Relaxed structures: YRh4Ga6

In YRh4Ga6, one Rh atom in 12 (9-fold site) was replaced by Cu, Pd or Pt. All runs used one cell of 33 atoms, in which the atoms and the lattice relaxed.

YRh4Ga6 (P-6m2), relaxed in r2SCAN+SOC:
{"group": "P-6m2", "cell": {"a": 7.321, "c": 3.82}, "sites": [["Ga", "3j", 0.0665, 0.5333, 0], ["Ga", "3k", 0.387, 0.1935, 0.5], ["Rh", "1e", "2/3", "1/3", 0], ["Rh", "3k", 0.2025, 0.4051, 0.5], ["Y", "1a", 0, 0, 0]]}

Cu substituting for Rh (9-fold site) in YRh4Ga6 (P-6m2), 1 in 12, relaxed in r2SCAN:
{"group": "R32", "cell": {"a": 12.724, "c": 11.34}, "sites": [["Cu", "3b", 0, 0, 0.5], ["Ga", "9d", 0, 0.8463, 0], ["Ga", "9e", 0, 0.1969, 0.5], ["Ga", "18f", 0.0023, 0.8689, 0.3225], ["Ga", "18f", 0.009, 0.2055, 0.1598], ["Rh", "6c", 0, 0, 0.1428], ["Rh", "9d", 0, 0.4655, 0], ["Rh", "18f", 0.0074, 0.4677, 0.3407], ["Y", "9e", 0, 0.6817, 0.5]]}

Cu substituting for Rh (9-fold site) in YRh4Ga6 (P-6m2), 1 in 12, relaxed in PBEsol:
{"group": "R32", "cell": {"a": 12.679, "c": 11.268}, "sites": [["Cu", "3b", 0, 0, 0.5], ["Ga", "9d", 0, 0.8458, 0], ["Ga", "9e", 0, 0.1968, 0.5], ["Ga", "18f", 0.0022, 0.8681, 0.3221], ["Ga", "18f", 0.0092, 0.2054, 0.1595], ["Rh", "6c", 0, 0, 0.1432], ["Rh", "9d", 0, 0.4655, 0], ["Rh", "18f", 0.0077, 0.4677, 0.341], ["Y", "9e", 0, 0.6819, 0.5]]}

Cu substituting for Rh (9-fold site) in YRh4Ga6 (P-6m2), 1 in 12, relaxed in HSE06:
{"group": "R32", "cell": {"a": 12.75, "c": 11.307}, "sites": [["Cu", "3b", 0, 0, 0.5], ["Ga", "9d", 0, 0.8459, 0], ["Ga", "9e", 0, 0.1987, 0.5], ["Ga", "18f", 0.0021, 0.8684, 0.3202], ["Ga", "18f", 0.0088, 0.206, 0.1594], ["Rh", "6c", 0, 0, 0.1409], ["Rh", "9d", 0, 0.4655, 0], ["Rh", "18f", 0.0078, 0.4676, 0.3409], ["Y", "9e", 0, 0.6828, 0.5]]}

Pd substituting for Rh (9-fold site) in YRh4Ga6 (P-6m2), 1 in 12, relaxed in r2SCAN:
{"group": "R32", "cell": {"a": 12.75, "c": 11.364}, "sites": [["Ga", "9d", 0, 0.846, 0], ["Ga", "9e", 0, 0.2006, 0.5], ["Ga", "18f", 0.0017, 0.8667, 0.319], ["Ga", "18f", 0.0095, 0.2052, 0.1599], ["Pd", "3b", 0, 0, 0.5], ["Rh", "6c", 0, 0, 0.1422], ["Rh", "9d", 0, 0.4657, 0], ["Rh", "18f", 0.0069, 0.4673, 0.3414], ["Y", "9e", 0, 0.6832, 0.5]]}

Pd substituting for Rh (9-fold site) in YRh4Ga6 (P-6m2), 1 in 12, relaxed in PBEsol:
{"group": "R32", "cell": {"a": 12.699, "c": 11.294}, "sites": [["Ga", "9d", 0, 0.2002, 0], ["Ga", "9e", 0, 0.8456, 0.5], ["Ga", "18f", 0.0016, 0.866, 0.8191], ["Ga", "18f", 0.0097, 0.2051, 0.6597], ["Pd", "3a", 0, 0, 0], ["Rh", "6c", 0, 0, 0.3572], ["Rh", "9e", 0, 0.4657, 0.5], ["Rh", "18f", 0.0071, 0.4672, 0.8417], ["Y", "9d", 0, 0.6832, 0]]}

Pd substituting for Rh (9-fold site) in YRh4Ga6 (P-6m2), 1 in 12, relaxed in HSE06:
{"group": "R32", "cell": {"a": 12.764, "c": 11.328}, "sites": [["Ga", "9d", 0, 0.2009, 0], ["Ga", "9e", 0, 0.8462, 0.5], ["Ga", "18f", 0.0015, 0.8666, 0.8184], ["Ga", "18f", 0.0094, 0.2058, 0.6597], ["Pd", "3a", 0, 0, 0], ["Rh", "6c", 0, 0, 0.3587], ["Rh", "9e", 0, 0.4657, 0.5], ["Rh", "18f", 0.0071, 0.4671, 0.8416], ["Y", "9d", 0, 0.6833, 0]]}

Pt substituting for Rh (9-fold site) in YRh4Ga6 (P-6m2), 1 in 12, relaxed in r2SCAN:
{"group": "R32", "cell": {"a": 12.752, "c": 11.367}, "sites": [["Ga", "9d", 0, 0.2012, 0], ["Ga", "9e", 0, 0.847, 0.5], ["Ga", "18f", 0.0012, 0.8659, 0.8202], ["Ga", "18f", 0.0097, 0.205, 0.6605], ["Pt", "3a", 0, 0, 0], ["Rh", "6c", 0, 0, 0.3563], ["Rh", "9e", 0, 0.4659, 0.5], ["Rh", "18f", 0.0062, 0.4669, 0.8414], ["Y", "9d", 0, 0.6814, 0]]}

Pt substituting for Rh (9-fold site) in YRh4Ga6 (P-6m2), 1 in 12, relaxed in PBEsol:
{"group": "R32", "cell": {"a": 12.705, "c": 11.296}, "sites": [["Ga", "9d", 0, 0.201, 0], ["Ga", "9e", 0, 0.8463, 0.5], ["Ga", "18f", 0.0012, 0.8653, 0.8198], ["Ga", "18f", 0.0097, 0.2049, 0.6602], ["Pt", "3a", 0, 0, 0], ["Rh", "6c", 0, 0, 0.3561], ["Rh", "9e", 0, 0.4658, 0.5], ["Rh", "18f", 0.0064, 0.4669, 0.8416], ["Y", "9d", 0, 0.6818, 0]]}

Pt substituting for Rh (9-fold site) in YRh4Ga6 (P-6m2), 1 in 12, relaxed in r2SCAN+SOC:
{"group": "R32", "cell": {"a": 12.752, "c": 11.366}, "sites": [["Ga", "9d", 0, 0.8471, 0], ["Ga", "9e", 0, 0.2009, 0.5], ["Ga", "18f", 0.0012, 0.866, 0.3206], ["Ga", "18f", 0.0095, 0.205, 0.1607], ["Pt", "3b", 0, 0, 0.5], ["Rh", "6c", 0, 0, 0.1438], ["Rh", "9d", 0, 0.4658, 0], ["Rh", "18f", 0.006, 0.4668, 0.3413], ["Y", "9e", 0, 0.6811, 0.5]]}

Pt substituting for Rh (9-fold site) in YRh4Ga6 (P-6m2), 1 in 12, relaxed in HSE06:
{"group": "R32", "cell": {"a": 12.767, "c": 11.33}, "sites": [["Ga", "9d", 0, 0.2012, 0], ["Ga", "9e", 0, 0.8469, 0.5], ["Ga", "18f", 0.0011, 0.8661, 0.8196], ["Ga", "18f", 0.0093, 0.2055, 0.6604], ["Pt", "3a", 0, 0, 0], ["Rh", "6c", 0, 0, 0.3577], ["Rh", "9e", 0, 0.4658, 0.5], ["Rh", "18f", 0.0064, 0.4668, 0.8413], ["Y", "9d", 0, 0.6817, 0]]}
